Relaxed structures: TaS2

A uniaxial stress strained TaS2 along [11-20]. Positive strain is tensile. The atoms and the rest of the lattice relaxed, so that the only stress is the imposed one.

TaS2 (P63/mmc), relaxed in BEEF-vdW (VASP):
{"group": "P6_3/mmc", "cell": {"a": 3.344, "c": 13.043}, "sites": [["S", "4f", "1/3", "2/3", 0.13], ["Ta", "2b", 0, 0, 0.25]]}

TaS2 (P63/mmc), relaxed in rev-vdW-DF2 (CP2K):
{"group": "P6_3/mmc", "cell": {"a": 3.318, "c": 12.057}, "sites": [["S", "4f", "1/3", "2/3", 0.1199], ["Ta", "2b", 0, 0, 0.25]]}

TaS2 (P63/mmc), -1.5% uniaxial strain along [11-20], relaxed in r2SCAN+D3(BJ) (our DFT code):
{"group": "Cmcm", "cell": {"a": 3.269, "b": 5.779, "c": 12.119}, "sites": [["S", "8f", 0, 0.3363, 0.6216], ["Ta", "4c", 0, 0.0042, 0.75]]}

TaS2 (P63/mmc), -1.5% uniaxial strain along [11-20], relaxed in rVV10 (our DFT code):
{"group": "Cmcm", "cell": {"a": 3.312, "b": 5.853, "c": 12.17}, "sites": [["S", "8f", 0, 0.3361, 0.6201], ["Ta", "4c", 0, 0.004, 0.75]]}

TaS2 (P63/mmc), -1.5% uniaxial strain along [11-20], relaxed in LDA (VASP):
{"group": "Cmcm", "cell": {"a": 3.226, "b": 5.7, "c": 11.576}, "sites": [["S", "8f", 0, 0.3363, 0.6151], ["Ta", "4c", 0, 0.0042, 0.75]]}

TaS2 (P63/mmc), -1.5% uniaxial strain along [11-20], relaxed in BEEF-vdW (VASP):
{"group": "Cmcm", "cell": {"a": 3.293, "b": 5.82, "c": 13.063}, "sites": [["S", "8f", 0, 0.3379, 0.6297], ["Ta", "4c", 0, 0.0057, 0.75]]}

TaS2 (P63/mmc), -1.5% uniaxial strain along [11-20], relaxed in r2SCAN+D3(BJ)-ATM (our DFT code):
{"group": "Cmcm", "cell": {"a": 3.274, "b": 5.786, "c": 12.229}, "sites": [["S", "8f", 0, 0.3364, 0.6227], ["Ta", "4c", 0, 0.0043, 0.75]]}

TaS2 (P63/mmc), -1.5% uniaxial strain along [11-20], relaxed in HSE06+D3(BJ) (our DFT code):
{"group": "Cmcm", "cell": {"a": 3.229, "b": 5.706, "c": 11.605}, "sites": [["S", "8f", 0, 0.3363, 0.616], ["Ta", "4c", 0, 0.0042, 0.75]]}

TaS2 (P63/mmc), +1.5% uniaxial strain along [11-20], relaxed in r2SCAN+D3(BJ) (our DFT code):
{"group": "Cmcm", "cell": {"a": 3.369, "b": 5.721, "c": 12.087}, "sites": [["S", "8f", 0, 0.3302, 0.6221], ["Ta", "4c", 0, 0.0043, 0.25]]}

TaS2 (P63/mmc), +1.5% uniaxial strain along [11-20], relaxed in rVV10 (our DFT code):
{"group": "Cmcm", "cell": {"a": 3.413, "b": 5.792, "c": 12.125}, "sites": [["S", "8f", 0, 0.3301, 0.6205], ["Ta", "4c", 0, 0.0044, 0.25]]}

TaS2 (P63/mmc), +1.5% uniaxial strain along [11-20], relaxed in LDA (VASP):
{"group": "Cmcm", "cell": {"a": 3.325, "b": 5.645, "c": 11.532}, "sites": [["S", "8f", 0, 0.3304, 0.6156], ["Ta", "4c", 0, 0.0042, 0.25]]}

TaS2 (P63/mmc), +1.5% uniaxial strain along [11-20], relaxed in BEEF-vdW (VASP):
{"group": "Cmcm", "cell": {"a": 3.394, "b": 5.761, "c": 13.026}, "sites": [["S", "8f", 0, 0.3294, 0.6302], ["Ta", "4c", 0, 0.0051, 0.25]]}

TaS2 (P63/mmc), +1.5% uniaxial strain along [11-20], relaxed in r2SCAN+D3(BJ)-ATM (our DFT code):
{"group": "Cmcm", "cell": {"a": 3.374, "b": 5.728, "c": 12.197}, "sites": [["S", "8f", 0, 0.3303, 0.6232], ["Ta", "4c", 0, 0.0042, 0.25]]}

TaS2 (P63/mmc), +1.5% uniaxial strain along [11-20], relaxed in HSE06+D3(BJ) (our DFT code):
{"group": "Cmcm", "cell": {"a": 3.328, "b": 5.649, "c": 11.581}, "sites": [["S", "8f", 0, 0.3301, 0.6166], ["Ta", "4c", 0, 0.0042, 0.25]]}

TaS2 (P63/mmc), +3% uniaxial strain along [11-20], relaxed in r2SCAN+D3(BJ) (our DFT code):
{"group": "Cmcm", "cell": {"a": 3.419, "b": 5.69, "c": 12.07}, "sites": [["S", "8f", 0, 0.3272, 0.6223], ["Ta", "4c", 0, 0.0085, 0.25]]}

TaS2 (P63/mmc), +3% uniaxial strain along [11-20], relaxed in rVV10 (our DFT code):
{"group": "Cmcm", "cell": {"a": 3.463, "b": 5.761, "c": 12.102}, "sites": [["S", "8f", 0, 0.3268, 0.6206], ["Ta", "4c", 0, 0.0088, 0.25]]}

TaS2 (P63/mmc), +3% uniaxial strain along [11-20], relaxed in LDA (VASP):
{"group": "Cmcm", "cell": {"a": 3.374, "b": 5.616, "c": 11.513}, "sites": [["S", "8f", 0, 0.3277, 0.6159], ["Ta", "4c", 0, 0.0081, 0.25]]}

TaS2 (P63/mmc), +3% uniaxial strain along [11-20], relaxed in BEEF-vdW (VASP):
{"group": "Cmcm", "cell": {"a": 3.444, "b": 5.729, "c": 13.007}, "sites": [["S", "8f", 0, 0.3274, 0.6304], ["Ta", "4c", 0, 0.0083, 0.25]]}

TaS2 (P63/mmc), +3% uniaxial strain along [11-20], relaxed in r2SCAN+D3(BJ)-ATM (our DFT code):
{"group": "Cmcm", "cell": {"a": 3.424, "b": 5.697, "c": 12.179}, "sites": [["S", "8f", 0, 0.3272, 0.6234], ["Ta", "4c", 0, 0.0085, 0.25]]}

TaS2 (P63/mmc), +3% uniaxial strain along [11-20], relaxed in HSE06+D3(BJ) (our DFT code):
{"group": "Cmcm", "cell": {"a": 3.377, "b": 5.619, "c": 11.564}, "sites": [["S", "8f", 0, 0.3271, 0.6168], ["Ta", "4c", 0, 0.0082, 0.25]]}

TaS2 (P63/mmc), +3% uniaxial strain along [11-20], relaxed in rev-vdW-DF2 (CP2K):
{"group": "Cmcm", "cell": {"a": 3.417, "b": 5.687, "c": 12.015}, "sites": [["S", "8f", 0, 0.3273, 0.6203], ["Ta", "4c", 0, 0.0084, 0.25]]}

TaS2 (P63/mmc), +3% uniaxial strain along [11-20], other dimensions held, relaxed in r2SCAN+D3(BJ) (our DFT code):
{"group": "Cmcm", "cell": {"a": 3.419, "b": 5.749, "c": 12.101}, "sites": [["S", "8f", 0, 0.3277, 0.623], ["Ta", "4c", 0, 0.0072, 0.25]]}

TaS2 (P63/mmc), +3% uniaxial strain along [11-20], other dimensions held, relaxed in rVV10 (our DFT code):
{"group": "Cmcm", "cell": {"a": 3.463, "b": 5.823, "c": 12.145}, "sites": [["S", "8f", 0, 0.3292, 0.6215], ["Ta", "4c", 0, 0.0058, 0.25]]}

TaS2 (P63/mmc), +3% uniaxial strain along [11-20], other dimensions held, relaxed in LDA (VASP):
{"group": "Cmcm", "cell": {"a": 3.374, "b": 5.673, "c": 11.553}, "sites": [["S", "8f", 0, 0.3292, 0.6168], ["Ta", "4c", 0, 0.0059, 0.25]]}

TaS2 (P63/mmc), +3% uniaxial strain along [11-20], other dimensions held, relaxed in BEEF-vdW (VASP):
{"group": "Cmcm", "cell": {"a": 3.444, "b": 5.791, "c": 13.044}, "sites": [["S", "8f", 0, 0.3227, 0.6311], ["Ta", "4c", 0, 0.0122, 0.25]]}

TaS2 (P63/mmc), +3% uniaxial strain along [11-20], other dimensions held, relaxed in r2SCAN+D3(BJ)-ATM (our DFT code):
{"group": "Cmcm", "cell": {"a": 3.424, "b": 5.758, "c": 12.214}, "sites": [["S", "8f", 0, 0.3282, 0.6242], ["Ta", "4c", 0, 0.0068, 0.25]]}

TaS2 (P63/mmc), +3% uniaxial strain along [11-20], other dimensions held, relaxed in HSE06+D3(BJ) (our DFT code):
{"group": "Cmcm", "cell": {"a": 3.377, "b": 5.679, "c": 11.596}, "sites": [["S", "8f", 0, 0.3289, 0.6176], ["Ta", "4c", 0, 0.0057, 0.25]]}
